Relaxed structures: NbW3SSe7

One point defect at a time was put into NbW3SSe7: Se-on-W antisite (site 2 of 3); W vacancy (site 3 of 3). The perfect cell has 24 atoms. Its lattice was held, and the atoms relaxed.

A neutral Se-on-W antisite (site 2 of 3) in NbW3SSe7 (Pm), 24-atom cell, relaxed in r2SCAN+rVV10:
24
Lattice="0 6.6511 0 -5.7644 3.3256 -0.005 0.0117 -3.3256 12.9346" pbc="T T T"
Se -0.967 1.663 1.602
Se -3.799 3.326 1.601
Se -0.967 4.988 1.601
Se -3.799 6.651 1.601
W -1.902 3.326 3.284
Nb -4.787 4.988 3.289
W -1.902 6.651 3.284
Nb -4.786 8.314 3.287
S -0.977 1.663 4.78
S -0.977 4.988 4.778
Se -3.798 3.325 4.977
Se -3.798 6.652 4.977
Se -1.884 0.146 7.921
Se -1.884 3.18 7.921
Se -4.73 4.988 8.045
Se -4.764 1.663 8.051
Se -1.708 4.988 9.648
W -3.763 0.091 9.677
W -0.89 1.663 9.679
W -3.763 3.235 9.677
Se -4.715 1.663 11.348
Se -4.729 4.988 11.306
Se -1.871 0.127 11.41
Se -1.871 3.199 11.41

A neutral Se-on-W antisite (site 2 of 3) in NbW3SSe7 (Pm), 24-atom cell, relaxed in rVV10:
24
Lattice="0 6.7483 0 -5.8483 3.3742 -0.005 0.0119 -3.3742 12.9933" pbc="T T T"
Se -0.982 1.687 1.583
Se -3.859 3.374 1.587
Se -0.98 5.061 1.585
Se -3.859 6.748 1.587
W -1.931 3.374 3.3
Nb -4.863 5.061 3.304
W -1.931 6.748 3.3
Nb -4.861 8.435 3.304
S -0.992 1.687 4.815
S -0.993 5.061 4.815
Se -3.858 3.374 5.021
Se -3.858 6.749 5.021
Se -1.908 0.157 7.922
Se -1.908 3.217 7.922
Se -4.836 1.687 8.062
Se -4.791 5.061 8.061
W -3.811 0.099 9.722
W -0.894 1.687 9.725
W -3.811 3.275 9.722
Se -1.736 5.061 9.695
Se -4.791 1.687 11.423
Se -4.789 5.061 11.382
Se -1.898 0.139 11.501
Se -1.898 3.236 11.501

A neutral W vacancy (site 3 of 3) in NbW3SSe7 (Pm), 24-atom cell, relaxed in r2SCAN+rVV10:
23
Lattice="0 6.6511 0 -5.7644 3.3256 -0.005 0.0117 -3.3256 12.9346" pbc="T T T"
Se -1.032 1.675 1.607
Se -3.869 3.326 1.573
Se -1.032 4.976 1.607
Se -3.847 6.651 1.64
W -2.002 3.326 3.285
Nb -4.84 4.948 3.298
W -1.933 6.651 3.298
Nb -4.84 8.354 3.298
S -1.039 1.683 4.777
S -1.039 4.969 4.777
Se -3.862 3.326 5.024
Se -3.854 6.651 4.965
Se -1.477 0 7.781
Se -1.79 3.326 8.065
Se -4.6 1.564 8.162
Se -4.6 5.087 8.162
W -3.821 3.326 9.62
W -0.888 -1.545 9.688
W -0.888 1.545 9.688
Se -2.251 0 11.032
Se -1.862 3.326 11.264
Se -4.919 1.901 11.433
Se -4.919 4.75 11.433

A neutral W vacancy (site 3 of 3) in NbW3SSe7 (Pm), 24-atom cell, relaxed in rVV10:
23
Lattice="0 6.7483 0 -5.8483 3.3742 -0.005 0.0119 -3.3742 12.9933" pbc="T T T"
Se -1.039 1.693 1.583
Se -3.918 3.374 1.577
Se -1.039 5.055 1.583
Se -3.9 6.748 1.615
W -2.002 3.374 3.3
Nb -4.913 5.043 3.313
W -1.965 6.748 3.311
Nb -4.913 8.454 3.313
S -1.047 1.699 4.813
S -1.047 5.049 4.813
Se -3.91 3.374 5.05
Se -3.905 6.748 5.018
Se -1.521 0 7.802
Se -1.827 3.374 8.082
Se -4.68 1.59 8.173
Se -4.68 5.159 8.173
W -0.907 -1.571 9.739
W -0.907 1.571 9.739
W -3.884 3.374 9.668
Se -2.282 0 11.123
Se -1.902 3.374 11.345
Se -4.984 1.891 11.501
Se -4.984 4.857 11.501
